Relaxed structures: KLaSn2O6

In KLaSn2O6, every Sn atom was replaced by Si, Ti or Ge. Each began in the structure of KLaSn2O6, and the atoms and the lattice relaxed within its symmetry.

KLaSn2O6 (Imm2), relaxed in PBEsol (our DFT code):
{"group": "Imm2", "cell": {"a": 5.73, "b": 8.039, "c": 5.76}, "sites": [["K", "2a", 0, 0, 0.002], ["La", "2b", 0, 0.5, 0.9823], ["O", "2a", 0, 0, 0.5605], ["O", "2b", 0, 0.5, 0.4005], ["O", "8e", 0.2341, 0.2952, 0.765], ["Sn", "4d", 0, 0.2497, 0.4974]]}

KLaSn2O6 (Imm2), relaxed in r2SCAN (our DFT code):
{"group": "Imm2", "cell": {"a": 5.734, "b": 8.046, "c": 5.758}, "sites": [["K", "2a", 0, 0, 0.0012], ["La", "2b", 0, 0.5, 0.9844], ["O", "2a", 0, 0, 0.5551], ["O", "2b", 0, 0.5, 0.4072], ["O", "8e", 0.2355, 0.2914, 0.764], ["Sn", "4d", 0, 0.2497, 0.4981]]}

KLaSn2O6 (Imm2), relaxed in BEEF-vdW (VASP):
{"group": "Imm2", "cell": {"a": 5.834, "b": 8.176, "c": 5.85}, "sites": [["K", "2a", 0, 0, 0.0017], ["La", "2b", 0, 0.5, 0.9811], ["O", "2a", 0, 0, 0.5599], ["O", "2b", 0, 0.5, 0.3989], ["O", "8e", 0.2333, 0.2956, 0.766], ["Sn", "4d", 0, 0.2493, 0.4972]]}

KLaSn2O6 (Imm2), relaxed in PBEsol+U (VASP):
{"group": "Imm2", "cell": {"a": 5.735, "b": 8.046, "c": 5.766}, "sites": [["K", "2a", 0, 0, 0.002], ["La", "2b", 0, 0.5, 0.982], ["O", "2a", 0, 0, 0.5604], ["O", "2b", 0, 0.5, 0.3997], ["O", "8e", 0.2337, 0.2955, 0.7653], ["Sn", "4d", 0, 0.2497, 0.4973]]}

KLaSn2O6 (Imm2), relaxed in r2SCAN+D3(BJ) (our DFT code):
{"group": "Imm2", "cell": {"a": 5.715, "b": 8.021, "c": 5.744}, "sites": [["K", "2a", 0, 0, 0.0012], ["La", "2b", 0, 0.5, 0.985], ["O", "2a", 0, 0, 0.5557], ["O", "2b", 0, 0.5, 0.4074], ["O", "8e", 0.2358, 0.2914, 0.7636], ["Sn", "4d", 0, 0.2498, 0.4981]]}

KLaSn2O6 (Imm2), relaxed in LC-ωPBE (our DFT code):
{"group": "Imm2", "cell": {"a": 5.695, "b": 7.997, "c": 5.718}, "sites": [["K", "2a", 0, 0, 0.0008], ["La", "2b", 0, 0.5, 0.9855], ["O", "2a", 0, 0, 0.5511], ["O", "2b", 0, 0.5, 0.4109], ["O", "8e", 0.236, 0.289, 0.7637], ["Sn", "4d", 0, 0.2498, 0.4984]]}

KLaSn2O6 (Imm2), relaxed in LDA (CP2K):
{"group": "Imm2", "cell": {"a": 5.657, "b": 7.95, "c": 5.708}, "sites": [["K", "2a", 0, 0, 0.0023], ["La", "2b", 0, 0.5, 0.9844], ["O", "2a", 0, 0, 0.5632], ["O", "2b", 0, 0.5, 0.4039], ["O", "8e", 0.2359, 0.2951, 0.763], ["Sn", "4d", 0, 0.2495, 0.4971]]}

KLaSi2O6 (Fm-3m), relaxed in PBEsol (our DFT code):
{"group": "Fm-3m", "cell": {"a": 7.303}, "sites": [["K", "4a", 0, 0, 0], ["La", "4b", 0, 0, 0.5], ["O", "24d", 0, 0.25, 0.25], ["Si", "8c", 0.25, 0.25, 0.25]]}

KLaSi2O6 (Fm-3m), relaxed in r2SCAN (our DFT code):
{"group": "Fm-3m", "cell": {"a": 7.32}, "sites": [["K", "4a", 0, 0, 0], ["La", "4b", 0, 0, 0.5], ["O", "24d", 0, 0.25, 0.25], ["Si", "8c", 0.25, 0.25, 0.25]]}

KLaSi2O6 (Fm-3m), relaxed in BEEF-vdW (VASP):
{"group": "Fm-3m", "cell": {"a": 7.397}, "sites": [["K", "4a", 0, 0, 0], ["La", "4b", 0, 0, 0.5], ["O", "24d", 0, 0.25, 0.25], ["Si", "8c", 0.25, 0.25, 0.25]]}

KLaSi2O6 (Fm-3m), relaxed in PBEsol+U (VASP):
{"group": "Fm-3m", "cell": {"a": 7.309}, "sites": [["K", "4a", 0, 0, 0], ["La", "4b", 0, 0, 0.5], ["O", "24d", 0, 0.25, 0.25], ["Si", "8c", 0.25, 0.25, 0.25]]}

KLaSi2O6 (Fm-3m), relaxed in r2SCAN+D3(BJ) (our DFT code):
{"group": "Fm-3m", "cell": {"a": 7.297}, "sites": [["K", "4a", 0, 0, 0], ["La", "4b", 0, 0, 0.5], ["O", "24d", 0, 0.25, 0.25], ["Si", "8c", 0.25, 0.25, 0.25]]}

KLaSi2O6 (Fm-3m), relaxed in LC-ωPBE (our DFT code):
{"group": "Fm-3m", "cell": {"a": 7.288}, "sites": [["K", "4a", 0, 0, 0], ["La", "4b", 0, 0, 0.5], ["O", "24d", 0, 0.25, 0.25], ["Si", "8c", 0.25, 0.25, 0.25]]}

KLaTi2O6 (Imm2), relaxed in PBEsol (our DFT code):
{"group": "Imm2", "cell": {"a": 5.497, "b": 7.745, "c": 5.51}, "sites": [["K", "2a", 0, 0, 0.9986], ["La", "2b", 0, 0.5, 0.9906], ["O", "2a", 0, 0, 0.5335], ["O", "2b", 0, 0.5, 0.439], ["O", "8e", 0.2409, 0.2751, 0.7629], ["Ti", "4d", 0, 0.2489, 0.4934]]}

KLaTi2O6 (Imm2), relaxed in BEEF-vdW (VASP):
{"group": "Imm2", "cell": {"a": 5.596, "b": 7.865, "c": 5.628}, "sites": [["K", "2a", 0, 0, 0.9963], ["La", "2b", 0, 0.5, 0.9853], ["O", "2a", 0, 0, 0.5371], ["O", "2b", 0, 0.5, 0.4434], ["O", "8e", 0.2426, 0.2757, 0.7675], ["Ti", "4d", 0, 0.2479, 0.4841]]}

KLaTi2O6 (Imm2), relaxed in PBEsol+U (VASP):
{"group": "Imm2", "cell": {"a": 5.543, "b": 7.794, "c": 5.556}, "sites": [["K", "2a", 0, 0, 0.9997], ["La", "2b", 0, 0.5, 0.9911], ["O", "2a", 0, 0, 0.5365], ["O", "2b", 0, 0.5, 0.4294], ["O", "8e", 0.2396, 0.2786, 0.7613], ["Ti", "4d", 0, 0.2495, 0.4989]]}

KLaTi2O6 (Imm2), relaxed in r2SCAN+D3(BJ) (our DFT code):
{"group": "Imm2", "cell": {"a": 5.505, "b": 7.76, "c": 5.516}, "sites": [["K", "2a", 0, 0, 0.9987], ["La", "2b", 0, 0.5, 0.9924], ["O", "2a", 0, 0, 0.5302], ["O", "2b", 0, 0.5, 0.4454], ["O", "8e", 0.2422, 0.2723, 0.7613], ["Ti", "4d", 0, 0.2491, 0.494]]}

KLaTi2O6 (Imm2), relaxed in LC-ωPBE (our DFT code):
{"group": "Imm2", "cell": {"a": 5.496, "b": 7.744, "c": 5.527}, "sites": [["K", "2a", 0, 0, 0.996], ["La", "2b", 0, 0.5, 0.9861], ["O", "2a", 0, 0, 0.5307], ["O", "2b", 0, 0.5, 0.4579], ["O", "8e", 0.2447, 0.2702, 0.7658], ["Ti", "4d", 0, 0.2484, 0.483]]}

KLaGe2O6 (Imm2), relaxed in PBEsol (our DFT code):
{"group": "Imm2", "cell": {"a": 5.376, "b": 7.582, "c": 5.398}, "sites": [["Ge", "4d", 0, 0.2498, 0.4994], ["K", "2a", 0, 0, 0.9997], ["La", "2b", 0, 0.5, 0.9975], ["O", "2a", 0, 0, 0.5251], ["O", "2b", 0, 0.5, 0.4569], ["O", "8e", 0.2445, 0.2679, 0.7555]]}

KLaGe2O6 (Imm2), relaxed in r2SCAN (our DFT code):
{"group": "Imm2", "cell": {"a": 5.375, "b": 7.595, "c": 5.381}, "sites": [["Ge", "4d", 0, 0.2499, 0.4999], ["K", "2a", 0, 0, 0.9999], ["La", "2b", 0, 0.5, 0.9996], ["O", "2a", 0, 0, 0.5123], ["O", "2b", 0, 0.5, 0.4771], ["O", "8e", 0.2472, 0.2589, 0.7528]]}

KLaGe2O6 (Imm2), relaxed in BEEF-vdW (VASP):
{"group": "Imm2", "cell": {"a": 5.468, "b": 7.704, "c": 5.492}, "sites": [["Ge", "4d", 0, 0.2497, 0.499], ["K", "2a", 0, 0, 0.9996], ["La", "2b", 0, 0.5, 0.9964], ["O", "2a", 0, 0, 0.528], ["O", "2b", 0, 0.5, 0.4521], ["O", "8e", 0.2436, 0.2702, 0.7565]]}

KLaGe2O6 (Imm2), relaxed in PBEsol+U (VASP):
{"group": "Imm2", "cell": {"a": 5.379, "b": 7.584, "c": 5.401}, "sites": [["Ge", "4d", 0, 0.2498, 0.4994], ["K", "2a", 0, 0, 0.9997], ["La", "2b", 0, 0.5, 0.9974], ["O", "2a", 0, 0, 0.5249], ["O", "2b", 0, 0.5, 0.4562], ["O", "8e", 0.2442, 0.2681, 0.7558]]}

KLaGe2O6 (Imm2), relaxed in r2SCAN+D3(BJ) (our DFT code):
{"group": "Imm2", "cell": {"a": 5.359, "b": 7.574, "c": 5.362}, "sites": [["Ge", "4d", 0, 0.25, 0.5], ["K", "2a", 0, 0, 0], ["La", "2b", 0, 0.5, 0.9998], ["O", "2a", 0, 0, 0.51], ["O", "2b", 0, 0.5, 0.4814], ["O", "8e", 0.2478, 0.2572, 0.7522]]}

KLaGe2O6 (Imm2), relaxed in LDA (CP2K):
{"group": "Imm2", "cell": {"a": 5.322, "b": 7.505, "c": 5.343}, "sites": [["Ge", "4d", 0, 0.2499, 0.4995], ["K", "2a", 0, 0, 0.9997], ["La", "2b", 0, 0.5, 0.9982], ["O", "2a", 0, 0, 0.5242], ["O", "2b", 0, 0.5, 0.4613], ["O", "8e", 0.2456, 0.2663, 0.7544]]}

KLaTi2O6 (Imm2), held on the lattice of KLaSn2O6, relaxed in HSE06 (our DFT code):
{"group": "Imm2", "cell": {"a": 5.728, "b": 8.035, "c": 5.744}, "sites": [["K", "2a", 0, 0, 0.9841], ["La", "2b", 0, 0.5, 0.931], ["O", "2a", 0, 0, 0.5171], ["O", "2b", 0, 0.5, 0.5214], ["O", "8e", 0.2485, 0.2393, 0.2757], ["Ti", "4d", 0, 0.2444, 0.4718]]}

KLaTi2O6 (Imm2), held on the lattice of KLaSn2O6, relaxed in PBEsol (our DFT code):
{"group": "Imm2", "cell": {"a": 5.73, "b": 8.039, "c": 5.76}, "sites": [["K", "2a", 0, 0, 0.9836], ["La", "2b", 0, 0.5, 0.9271], ["O", "2a", 0, 0, 0.5202], ["O", "2b", 0, 0.5, 0.5184], ["O", "8e", 0.2491, 0.2628, 0.7761], ["Ti", "4d", 0, 0.2442, 0.4731]]}

KLaTi2O6 (Imm2), held on the lattice of KLaSn2O6, relaxed in r2SCAN (our DFT code):
{"group": "Imm2", "cell": {"a": 5.734, "b": 8.046, "c": 5.758}, "sites": [["K", "2a", 0, 0, 0.9852], ["La", "2b", 0, 0.5, 0.935], ["O", "2a", 0, 0, 0.5166], ["O", "2b", 0, 0.5, 0.5212], ["O", "8e", 0.2494, 0.2402, 0.274], ["Ti", "4d", 0, 0.2452, 0.4731]]}

KLaTi2O6 (Imm2), held on the lattice of KLaSn2O6, relaxed in BEEF-vdW (VASP):
{"group": "Imm2", "cell": {"a": 5.835, "b": 8.176, "c": 5.85}, "sites": [["K", "2a", 0, 0, 0.9825], ["La", "2b", 0, 0.5, 0.9232], ["O", "2a", 0, 0, 0.5183], ["O", "2b", 0, 0.5, 0.5251], ["O", "8e", 0.248, 0.2386, 0.2779], ["Ti", "4d", 0, 0.2427, 0.4695]]}

KLaTi2O6 (Imm2), held on the lattice of KLaSn2O6, relaxed in PBEsol+U (VASP):
{"group": "Imm2", "cell": {"a": 5.735, "b": 8.046, "c": 5.765}, "sites": [["K", "2a", 0, 0, 0.9883], ["La", "2b", 0, 0.5, 0.9331], ["O", "2a", 0, 0, 0.5222], ["O", "2b", 0, 0.5, 0.5046], ["O", "8e", 0.2434, 0.2669, 0.7705], ["Ti", "4d", 0, 0.2462, 0.4848]]}

KLaTi2O6 (Imm2), held on the lattice of KLaSn2O6, relaxed in r2SCAN+D3(BJ) (our DFT code):
{"group": "Imm2", "cell": {"a": 5.715, "b": 8.021, "c": 5.744}, "sites": [["K", "2a", 0, 0, 0.9859], ["La", "2b", 0, 0.5, 0.9375], ["O", "2a", 0, 0, 0.5167], ["O", "2b", 0, 0.5, 0.52], ["O", "8e", 0.2499, 0.2404, 0.2731], ["Ti", "4d", 0, 0.2457, 0.4738]]}

KLaTi2O6 (Imm2), held on the lattice of KLaSn2O6, relaxed in LC-ωPBE (our DFT code):
{"group": "Imm2", "cell": {"a": 5.695, "b": 7.997, "c": 5.718}, "sites": [["K", "2a", 0, 0, 0.9855], ["La", "2b", 0, 0.5, 0.9386], ["O", "2a", 0, 0, 0.5135], ["O", "2b", 0, 0.5, 0.5258], ["O", "8e", 0.247, 0.2427, 0.2739], ["Ti", "4d", 0, 0.2456, 0.4706]]}
